Relaxed structures: Ga3AlPBi3

In Ga3AlPBi3, every P atom was replaced by N or As. Each began in the structure of Ga3AlPBi3, and the atoms and the lattice relaxed within its symmetry.

Ga3AlPBi3 (Pmm2), relaxed in vdW-DF3-opt1 (Quantum ESPRESSO):
{"group": "Pmm2", "cell": {"a": 4.308, "b": 4.335, "c": 12.282}, "sites": [["Al", "1d", 0.5, 0.5, 0.725], ["Bi", "1b", 0, 0.5, 0.1248], ["Bi", "1c", 0.5, 0, 0.3906], ["Bi", "1c", 0.5, 0, 0.8589], ["Ga", "1a", 0, 0, 0.5243], ["Ga", "1a", 0, 0, 0.9918], ["Ga", "1d", 0.5, 0.5, 0.2587], ["P", "1b", 0, 0.5, 0.6259]]}

Ga3AlPBi3 (Pmm2), relaxed in LDA (CP2K):
{"group": "Pmm2", "cell": {"a": 4.262, "b": 4.278, "c": 12.086}, "sites": [["Al", "1d", 0.5, 0.5, 0.7258], ["Bi", "1b", 0, 0.5, 0.1248], ["Bi", "1c", 0.5, 0, 0.3903], ["Bi", "1c", 0.5, 0, 0.859], ["Ga", "1a", 0, 0, 0.5238], ["Ga", "1a", 0, 0, 0.9918], ["Ga", "1d", 0.5, 0.5, 0.2583], ["P", "1b", 0, 0.5, 0.6262]]}

Ga3AlNBi3 (Pmm2), unstable to distortion according to a learned potential, relaxed in PBEsol (our DFT code):
{"group": "Pmm2", "cell": {"a": 3.349, "b": 4.456, "c": 13.286}, "sites": [["Al", "1d", 0.5, 0.5, 0.6806], ["Bi", "1b", 0, 0.5, 0.1124], ["Bi", "1c", 0.5, 0, 0.4063], ["Bi", "1c", 0.5, 0, 0.8145], ["Ga", "1a", 0, 0, 0.592], ["Ga", "1a", 0, 0, 0.9883], ["Ga", "1d", 0.5, 0.5, 0.2869], ["N", "1b", 0, 0.5, 0.619]]}

Ga3AlNBi3 (Pmm2), unstable to distortion according to a learned potential, relaxed in vdW-DF3-opt1 (Quantum ESPRESSO):
{"group": "Pmm2", "cell": {"a": 3.369, "b": 4.469, "c": 13.359}, "sites": [["Al", "1d", 0.5, 0.5, 0.6834], ["Bi", "1b", 0, 0.5, 0.1111], ["Bi", "1c", 0.5, 0, 0.4054], ["Bi", "1c", 0.5, 0, 0.8161], ["Ga", "1a", 0, 0, 0.5891], ["Ga", "1a", 0, 0, 0.9877], ["Ga", "1d", 0.5, 0.5, 0.2857], ["N", "1b", 0, 0.5, 0.6215]]}

Ga3AlNBi3 (Pmm2), unstable to distortion according to a learned potential, relaxed in HSE06 (our DFT code):
{"group": "Pmm2", "cell": {"a": 3.368, "b": 4.476, "c": 13.345}, "sites": [["Al", "1d", 0.5, 0.5, 0.6821], ["Bi", "1b", 0, 0.5, 0.1105], ["Bi", "1c", 0.5, 0, 0.4027], ["Bi", "1c", 0.5, 0, 0.8166], ["Ga", "1a", 0, 0, 0.5925], ["Ga", "1a", 0, 0, 0.9882], ["Ga", "1d", 0.5, 0.5, 0.2844], ["N", "1b", 0, 0.5, 0.6231]]}

Ga3AlNBi3 (Pmm2), unstable to distortion according to a learned potential, relaxed in LDA (CP2K):
{"group": "Pmm2", "cell": {"a": 3.336, "b": 4.401, "c": 13.136}, "sites": [["Al", "1d", 0.5, 0.5, 0.683], ["Bi", "1b", 0, 0.5, 0.1115], ["Bi", "1c", 0.5, 0, 0.4049], ["Bi", "1c", 0.5, 0, 0.8161], ["Ga", "1a", 0, 0, 0.5898], ["Ga", "1a", 0, 0, 0.9882], ["Ga", "1d", 0.5, 0.5, 0.2854], ["N", "1b", 0, 0.5, 0.6212]]}

Ga3AlAsBi3 (Pmm2), relaxed in PBEsol (our DFT code):
{"group": "Pmm2", "cell": {"a": 4.35, "b": 4.365, "c": 12.346}, "sites": [["Al", "1d", 0.5, 0.5, 0.7309], ["As", "1b", 0, 0.5, 0.6256], ["Bi", "1b", 0, 0.5, 0.1249], ["Bi", "1c", 0.5, 0, 0.3869], ["Bi", "1c", 0.5, 0, 0.8628], ["Ga", "1a", 0, 0, 0.5184], ["Ga", "1a", 0, 0, 0.9938], ["Ga", "1d", 0.5, 0.5, 0.2566]]}

Ga3AlAsBi3 (Pmm2), relaxed in vdW-DF3-opt1 (Quantum ESPRESSO):
{"group": "Pmm2", "cell": {"a": 4.353, "b": 4.372, "c": 12.368}, "sites": [["Al", "1d", 0.5, 0.5, 0.7309], ["As", "1b", 0, 0.5, 0.6255], ["Bi", "1b", 0, 0.5, 0.125], ["Bi", "1c", 0.5, 0, 0.3868], ["Bi", "1c", 0.5, 0, 0.863], ["Ga", "1a", 0, 0, 0.5183], ["Ga", "1a", 0, 0, 0.994], ["Ga", "1d", 0.5, 0.5, 0.2567]]}

Ga3AlAsBi3 (Pmm2), relaxed in HSE06 (our DFT code):
{"group": "Pmm2", "cell": {"a": 4.365, "b": 4.375, "c": 12.377}, "sites": [["Al", "1d", 0.5, 0.5, 0.7319], ["As", "1b", 0, 0.5, 0.6262], ["Bi", "1b", 0, 0.5, 0.1248], ["Bi", "1c", 0.5, 0, 0.3866], ["Bi", "1c", 0.5, 0, 0.8629], ["Ga", "1a", 0, 0, 0.5177], ["Ga", "1a", 0, 0, 0.9937], ["Ga", "1d", 0.5, 0.5, 0.2561]]}

Ga3AlAsBi3 (Pmm2), relaxed in LDA (CP2K):
{"group": "Pmm2", "cell": {"a": 4.307, "b": 4.319, "c": 12.19}, "sites": [["Al", "1d", 0.5, 0.5, 0.7322], ["As", "1b", 0, 0.5, 0.6258], ["Bi", "1b", 0, 0.5, 0.1249], ["Bi", "1c", 0.5, 0, 0.3862], ["Bi", "1c", 0.5, 0, 0.8633], ["Ga", "1a", 0, 0, 0.5173], ["Ga", "1a", 0, 0, 0.9941], ["Ga", "1d", 0.5, 0.5, 0.2562]]}

Ga3AlAsBi3 (Pmm2), held on the lattice of Ga3AlPBi3, relaxed in r2SCAN (our DFT code):
{"group": "Pmm2", "cell": {"a": 4.315, "b": 4.335, "c": 12.286}, "sites": [["Al", "1d", 0.5, 0.5, 0.7313], ["As", "1b", 0, 0.5, 0.6259], ["Bi", "1b", 0, 0.5, 0.1248], ["Bi", "1c", 0.5, 0, 0.3867], ["Bi", "1c", 0.5, 0, 0.8628], ["Ga", "1a", 0, 0, 0.5182], ["Ga", "1a", 0, 0, 0.9939], ["Ga", "1d", 0.5, 0.5, 0.2565]]}

Ga3AlAsBi3 (Pmm2), held on the lattice of Ga3AlPBi3, relaxed in PBEsol (our DFT code):
{"group": "Pmm2", "cell": {"a": 4.3, "b": 4.324, "c": 12.245}, "sites": [["Al", "1d", 0.5, 0.5, 0.7308], ["As", "1b", 0, 0.5, 0.6255], ["Bi", "1b", 0, 0.5, 0.1249], ["Bi", "1c", 0.5, 0, 0.3868], ["Bi", "1c", 0.5, 0, 0.8627], ["Ga", "1a", 0, 0, 0.5187], ["Ga", "1a", 0, 0, 0.9939], ["Ga", "1d", 0.5, 0.5, 0.2567]]}

Ga3AlAsBi3 (Pmm2), held on the lattice of Ga3AlPBi3, relaxed in vdW-DF3-opt1 (Quantum ESPRESSO):
{"group": "Pmm2", "cell": {"a": 4.308, "b": 4.335, "c": 12.282}, "sites": [["Al", "1d", 0.5, 0.5, 0.7308], ["As", "1b", 0, 0.5, 0.6253], ["Bi", "1b", 0, 0.5, 0.1249], ["Bi", "1c", 0.5, 0, 0.3868], ["Bi", "1c", 0.5, 0, 0.8628], ["Ga", "1a", 0, 0, 0.5185], ["Ga", "1a", 0, 0, 0.9941], ["Ga", "1d", 0.5, 0.5, 0.2568]]}

Ga3AlAsBi3 (Pmm2), held on the lattice of Ga3AlPBi3, relaxed in HSE06 (our DFT code):
{"group": "Pmm2", "cell": {"a": 4.318, "b": 4.331, "c": 12.274}, "sites": [["Al", "1d", 0.5, 0.5, 0.7317], ["As", "1b", 0, 0.5, 0.6261], ["Bi", "1b", 0, 0.5, 0.1248], ["Bi", "1c", 0.5, 0, 0.3866], ["Bi", "1c", 0.5, 0, 0.8628], ["Ga", "1a", 0, 0, 0.5179], ["Ga", "1a", 0, 0, 0.9938], ["Ga", "1d", 0.5, 0.5, 0.2562]]}

Ga3AlAsBi3 (Pmm2), held on the lattice of Ga3AlPBi3, relaxed in LDA (CP2K):
{"group": "Pmm2", "cell": {"a": 4.262, "b": 4.278, "c": 12.086}, "sites": [["Al", "1d", 0.5, 0.5, 0.7321], ["As", "1b", 0, 0.5, 0.6258], ["Bi", "1b", 0, 0.5, 0.1248], ["Bi", "1c", 0.5, 0, 0.3862], ["Bi", "1c", 0.5, 0, 0.8632], ["Ga", "1a", 0, 0, 0.5175], ["Ga", "1a", 0, 0, 0.9941], ["Ga", "1d", 0.5, 0.5, 0.2562]]}
